Relaxed structures: MgNi4S8

One point defect at a time was put into MgNi4S8: S vacancy (3-fold site); Ni vacancy (site 2 of 2). The perfect cell has 26 atoms. Its lattice was held, and the atoms relaxed.

A neutral S vacancy (3-fold site) in MgNi4S8 (R-3m), 26-atom cell, relaxed in PBE:
{"group": "R3m", "cell": {"a": 6.745, "c": 35.973}, "sites": [["Mg", "3a", 0, 0, 0.2513], ["Mg", "3a", 0, 0, 0.75], ["Ni", "3a", 0, 0, 0.5009], ["Ni", "3a", 0, 0, 0.9999], ["Ni", "9b", 0.0008, 0.5004, 0.5009], ["Ni", "9b", 0.1789, 0.3578, 0.3306], ["S", "3a", 0, 0, 0.135], ["S", "3a", 0, 0, 0.6258], ["S", "3a", 0, 0, 0.867], ["S", "9b", 0.0083, 0.5042, 0.8677], ["S", "9b", 0.0125, 0.5062, 0.366], ["S", "9b", 0.171, 0.3419, 0.4673], ["S", "9b", 0.1745, 0.3491, 0.9688]]}

A neutral Ni vacancy (site 2 of 2) in MgNi4S8 (R-3m), 26-atom cell, relaxed in PBE:
{"group": "R-3m", "cell": {"a": 6.745, "c": 35.973}, "sites": [["Mg", "6c", 0, 0, 0.2534], ["Ni", "3b", 0, 0, 0.5], ["Ni", "9d", 0, 0.5, 0.5], ["Ni", "9e", 0, 0.5, 0], ["S", "6c", 0, 0, 0.134], ["S", "6c", 0, 0, 0.3649], ["S", "18h", 0.0096, 0.5048, 0.8665], ["S", "18h", 0.0099, 0.5049, 0.3683]]}
